Relaxed structures: RuO2

In RuO2, one O atom in 16 was replaced by H, S or Se. All runs used one cell of 24 atoms, in which the atoms and the lattice relaxed.

H substituting for O in RuO2 (P42/mnm), 1 in 16, relaxed in r2SCAN:
{"group": "Imm2", "cell": {"a": 6.35, "b": 12.343, "c": 6.311}, "sites": [["H", "2a", 0, 0, 0.3085], ["O", "2a", 0, 0, 0.6991], ["O", "2b", 0, 0.5, 0.3051], ["O", "2b", 0, 0.5, 0.6935], ["O", "4d", 0, 0.2482, 0.6924], ["O", "4d", 0, 0.2484, 0.3038], ["O", "8e", 0.1951, 0.1243, 0.0032], ["O", "8e", 0.1956, 0.3759, 0.9971], ["Ru", "2a", 0, 0, 0.0053], ["Ru", "2b", 0, 0.5, 0.9985], ["Ru", "4d", 0, 0.1205, 0.5012], ["Ru", "4d", 0, 0.2498, 0.9977], ["Ru", "4d", 0, 0.3737, 0.4993]]}

H substituting for O in RuO2 (P42/mnm), 1 in 16, relaxed in PBEsol:
{"group": "Imm2", "cell": {"a": 6.328, "b": 12.274, "c": 6.291}, "sites": [["H", "2a", 0, 0, 0.6923], ["O", "2a", 0, 0, 0.3004], ["O", "2b", 0, 0.5, 0.3072], ["O", "2b", 0, 0.5, 0.6947], ["O", "4d", 0, 0.248, 0.6955], ["O", "4d", 0, 0.2482, 0.3086], ["O", "8e", 0.1944, 0.1243, 0.9963], ["O", "8e", 0.1953, 0.3758, 0.0032], ["Ru", "2a", 0, 0, 0.9925], ["Ru", "2b", 0, 0.5, 0.0017], ["Ru", "4d", 0, 0.1196, 0.499], ["Ru", "4d", 0, 0.2499, 0.0025], ["Ru", "4d", 0, 0.3737, 0.501]]}

S substituting for O in RuO2 (P42/mnm), 1 in 16, relaxed in r2SCAN:
{"group": "Imm2", "cell": {"a": 6.335, "b": 12.531, "c": 6.526}, "sites": [["O", "2a", 0, 0, 0.6773], ["O", "2b", 0, 0.5, 0.3122], ["O", "2b", 0, 0.5, 0.6987], ["O", "4d", 0, 0.2515, 0.3058], ["O", "4d", 0, 0.2587, 0.7074], ["O", "8e", 0.1915, 0.3739, 0.0113], ["O", "8e", 0.1962, 0.1268, 0.9876], ["Ru", "2a", 0, 0, 0.9679], ["Ru", "2b", 0, 0.5, 0.0109], ["Ru", "4d", 0, 0.1319, 0.5013], ["Ru", "4d", 0, 0.2509, 0.0026], ["Ru", "4d", 0, 0.376, 0.5044], ["S", "2a", 0, 0, 0.2941]]}

S substituting for O in RuO2 (P42/mnm), 1 in 16, relaxed in PBEsol:
{"group": "Imm2", "cell": {"a": 6.316, "b": 12.45, "c": 6.509}, "sites": [["O", "2a", 0, 0, 0.3242], ["O", "2b", 0, 0.5, 0.3029], ["O", "2b", 0, 0.5, 0.6863], ["O", "4d", 0, 0.2521, 0.6951], ["O", "4d", 0, 0.2585, 0.2919], ["O", "8e", 0.1909, 0.3741, 0.989], ["O", "8e", 0.1954, 0.1268, 0.0119], ["Ru", "2a", 0, 0, 0.0324], ["Ru", "2b", 0, 0.5, 0.99], ["Ru", "4d", 0, 0.1328, 0.4978], ["Ru", "4d", 0, 0.2508, 0.997], ["Ru", "4d", 0, 0.3755, 0.4959], ["S", "2a", 0, 0, 0.705]]}

Se substituting for O in RuO2 (P42/mnm), 1 in 16, relaxed in r2SCAN:
{"group": "Imm2", "cell": {"a": 6.336, "b": 12.537, "c": 6.62}, "sites": [["O", "2a", 0, 0, 0.3297], ["O", "2b", 0, 0.5, 0.3015], ["O", "2b", 0, 0.5, 0.6857], ["O", "4d", 0, 0.2522, 0.6946], ["O", "4d", 0, 0.261, 0.2877], ["O", "8e", 0.1913, 0.3733, 0.9844], ["O", "8e", 0.1959, 0.1268, 0.0169], ["Ru", "2a", 0, 0, 0.0485], ["Ru", "2b", 0, 0.5, 0.984], ["Ru", "4d", 0, 0.1364, 0.4937], ["Ru", "4d", 0, 0.2512, 0.9961], ["Ru", "4d", 0, 0.3764, 0.4948], ["Se", "2a", 0, 0, 0.7116]]}

Se substituting for O in RuO2 (P42/mnm), 1 in 16, relaxed in PBEsol:
{"group": "Imm2", "cell": {"a": 6.318, "b": 12.441, "c": 6.606}, "sites": [["O", "2a", 0, 0, 0.3317], ["O", "2b", 0, 0.5, 0.3022], ["O", "2b", 0, 0.5, 0.6847], ["O", "4d", 0, 0.2528, 0.6961], ["O", "4d", 0, 0.2606, 0.2863], ["O", "8e", 0.1909, 0.3735, 0.9848], ["O", "8e", 0.1952, 0.1267, 0.0162], ["Ru", "2a", 0, 0, 0.0494], ["Ru", "2b", 0, 0.5, 0.9852], ["Ru", "4d", 0, 0.1374, 0.4927], ["Ru", "4d", 0, 0.251, 0.9955], ["Ru", "4d", 0, 0.3757, 0.495], ["Se", "2a", 0, 0, 0.7114]]}
